Crystal record: RuPdSi2 (Pmn21)

RuPdSi2 was derived from PtPdSi2 (Pmn21; itself made from PtSi by substitution) by replacing Pt by Ru.

PBE: plane-wave DFT (VASP), gave the structure
MACE-MPA-0: machine-learned potential, relaxed for itself

Computing times, on virtual CPUs of a shared server
Method | k-points | One run
PBE (VASP) | 10×7×6 | 2.6 min on 1 CPU
MACE-MPA-0 | n/a | under 1 s on 1 CPU
One run is the wall time to compute the 8-atom cell from scratch, at fixed geometry with those k-points, plus any analysis of its bands, orbitals and charges, which differs between methods.

The crystal is orthorhombic (Pmn21). Its primitive cell in POSCAR format:
RuPdSi2
1.0
3.1221 0 0
0 5.6198 0
0 0 6.4655
Si Pd Ru
4 2 2
Direct
0.5 0.0702 0.9434
0 0.4397 0.0551
0.5 0.5603 0.5551
0 0.9298 0.4434
0.5 0.247 0.2999
0 0.753 0.7999
0 0.2523 0.7016
0.5 0.7477 0.2016

Method | Formation energy (eV/atom) | Volume per atom (Å³) | Bulk modulus (GPa)
PBE | −0.613 | 14.18 | n/a
MACE-MPA-0 | −0.610 | 14.18 | 173

It has no band gap in PBE.

At 0 K, MACE-MPA-0 finds no imaginary vibration in a supercell of 16 atoms.